Relaxed structures: LiScMn2O4

In LiScMn2O4, every Mn atom was replaced by Cr, Ni, Cu or Zn. Each began in the structure of LiScMn2O4, and the atoms and the lattice relaxed within its symmetry.

LiScZn2O4 (Pmmm), held on the lattice of LiScMn2O4, relaxed in PBE (VASP):
{"group": "Pmmm", "cell": {"a": 3.706, "b": 3.814, "c": 5.953}, "sites": [["Li", "1h", 0.5, 0.5, 0.5], ["O", "2r", 0, 0.5, 0.2312], ["O", "2s", 0.5, 0, 0.2134], ["Sc", "1f", 0.5, 0.5, 0], ["Zn", "2q", 0, 0, 0.2852]]}
